Crystal record: LiAl2TaO6 (R-3)

This crystal was derived from LiLa2TaO6 (R-3) by replacing La by Al.

HSE06: hybrid DFT (VASP), gave the structure
G0W0@HSE06: many-body GW (VASP), at the HSE06 geometry
r2SCAN: meta-GGA DFT (VASP), relaxed for itself

Computing times, on virtual CPUs of a shared Intel Xeon server
Method | k-points | One run
HSE06 (VASP) | 3×3×3 | 5.6 min on 6 CPUs
r2SCAN (VASP) | 6×6×6 | 3.3 min on 1 CPU
mBJ (VASP) | 6×6×6 | 3.1 min on 1 CPU
mTASK (VASP) | 6×6×6 | 15 min on 1 CPU
DD-PBE0 (VASP) | 3×3×3 | 3.1 min on 4 CPUs
G0W0@HSE06 (VASP) | 4×4×4 | 31 min on 16 CPUs
QSGW (VASP) | 2×2×2 | 10 min on 8 CPUs
G0W0+BSE (VASP) | 5×5×5 | 9.4 min on 16 CPUs
One run is the wall time to compute the 10-atom cell from scratch, at fixed geometry with those k-points, plus any analysis of its bands, orbitals and charges, which differs between methods. One run of DD-PBE0 (VASP) leaves out the run for its permittivity. Semilocal runs correct the energies, forces and stresses of HSE06 (VASP) for a coarse k-mesh, and a single run's time leaves them out. The time of a method with +BSE in its name includes its semilocal bands and screening, but not the run whose gap it borrows.

An atom moved by 0.9 Å as the cell relaxed, so its bonds may not be those that it was built with. The G0W0@HSE06 gap is rough, as its basis and k-mesh aren't fully converged. Optical values are for the mean permittivity over polarisations, from direct transitions, broadened by 0.1 eV or more, and lack excitons, local fields and phonons. They have a k-mesh of their own (12×12×12), which can leave them a few per cent off. For G0W0@HSE06 they come from the transitions of r2SCAN, all moved by the difference between the direct gaps, which can jump by a few tenths of an eV where that gap changes its k-point or its bands. For HSE06 they come from its own bands, often on a coarser mesh. The onset of absorption is not the band gap. In tests on known crystals, it was typically 23% too low in PBEsol and 8% too low in r2SCAN, but 9% too high with the hybrid HSE06. The HSE06 k-mesh is coarse, which can put its gap about 0.05 eV off.

The crystal is trigonal (R-3). Its primitive cell in POSCAR format:
LiAl2TaO6
1.0
2.4818 1.4328 4.7541
-2.4818 1.4328 4.7541
0 -2.8657 4.7541
Li O Al Ta
1 6 2 1
Direct
0 0 0
0.3029 0.5683 0.9032
0.6971 0.4317 0.0968
0.9032 0.3029 0.5683
0.0968 0.6971 0.4317
0.5683 0.9032 0.3029
0.4317 0.0968 0.6971
0.3087 0.3087 0.3087
0.6913 0.6913 0.6913
0.5 0.5 0.5

Property | Method and value
Band gap (eV) | HSE06 gives 5.95, G0W0@HSE06 gives 7.02, r2SCAN gives 4.78
Formation energy (eV/atom) | HSE06 gives −2.894, r2SCAN gives −3.049
Volume per atom (Å³) | HSE06 gives 10.14, r2SCAN gives 10.14
Onset of strong absorption (10 per μm), in eV | HSE06 gives 6.23, G0W0@HSE06 gives 7.30, r2SCAN gives 5.04

In HSE06 the gap is indirect. QSGW tends to overestimate gaps. The self-consistent QSGW in the program VASP gives a band gap of 7.81 eV. Excitons were added by the Bethe-Salpeter equation (G0W0+BSE, in VASP), on r2SCAN bands moved rigidly to the gap of G0W0@HSE06. In tests, such excitons' binding energies lay 10 to 90% above those of published calculations. The ions are held still. In a polar crystal their screening weakens the real binding, at times severalfold if it is well under 1 eV. The equation's k-mesh and limited bands can put its refractive index 5% off, or 10% near the absorption edge. Too narrow a borrowed gap puts the excitons too low by as much, and an index too high. In G0W0+BSE, the lowest direct exciton's binding energy is 1.54 eV, the lowest bright exciton's energy is 5.75 eV, the onset of strong absorption is 5.72 eV and the mean refractive index at 589 nm is 1.90. The binding energy counts from the smallest direct gap, and that exciton is dark or weak.

At 0 K, PBEsol in the program VASP finds no imaginary vibration at the zone centre.